Crystal record: Be2CdPbSe4 (I-4)

Be2CdPbSe4 was modelled from BeCdSe2 (I-42d) by replacing 50% of the Cd by Zn in an ordered pattern, then replacing Zn by Pb.

Method
Structure relaxed by HSE06 in our DFT code. Relaxed separately: r2SCAN (our DFT code) and r2SCAN+rVV10+SOC (our DFT code).

Computing times, on virtual CPUs of a shared AMD EPYC server
Method | k-points | One run
HSE06 (our DFT code) | 6×6×6 | 87 s on 6 CPUs
r2SCAN (our DFT code) | 6×6×6 | 82 s on 1 CPU
mBEEF (VASP) | 6×6×6 | not given
r2SCAN+rVV10+SOC (our DFT code) | 6×6×6 | 86 s on 2 CPUs
HISS (our DFT code) | 3×3×3 | 68 s on 1 CPU
One run is the wall time to compute the 8-atom cell from scratch, at fixed geometry with those k-points, plus any analysis of its bands, orbitals and charges, which differs between methods. Semilocal runs correct the energies, forces and stresses of HISS (our DFT code) for a coarse k-mesh, and a single run's time leaves them out.

Properties
Property | Method and value
Band gap (eV) | HSE06 gives 1.40, r2SCAN gives 1.12, r2SCAN+rVV10+SOC gives 0.93
Formation energy (eV/atom) | HSE06 gives −0.665, r2SCAN gives −0.688, r2SCAN+rVV10+SOC gives −0.650
Volume per atom (Å³) | HSE06 gives 23.83, r2SCAN gives 23.83, r2SCAN+rVV10+SOC gives 23.42
Harmonic-mean electron mass (m_e) | r2SCAN gives 0.374
Harmonic-mean hole mass (m_e) | r2SCAN gives 0.53, r2SCAN+rVV10+SOC gives 0.49

In HSE06 the gap is indirect. The hybrid HISS in our DFT code disagrees on the harmonic-mean electron mass, giving 0.516 m_e.

Stability
At 0 K, HSE06 finds no imaginary vibration at the zone centre, though PBEsol in our DFT code finds almost no stiffness against one strain.

Structure
The crystal is tetragonal (I-4). Its primitive cell in fractional coordinates:
a, b, c = 6.747, 6.747, 6.747 Å; α, β, γ = 126.8°, 126.8°, 78.57°
Be 0.25 0.75 0.5
Be 0.5 0.5 0
Se 0.5566 0.6524 0.4401
Se 0.3476 0.7878 0.9042
Se 0.2122 0.1165 0.5599
Se 0.8835 0.4434 0.0958
Pb 0.75 0.25 0.5
Cd 0 0 0

Be has 4 Se at 2.24 to 2.27 Å; Cd has 4 Se at 2.71 Å; Pb has 4 Se at 2.92 Å.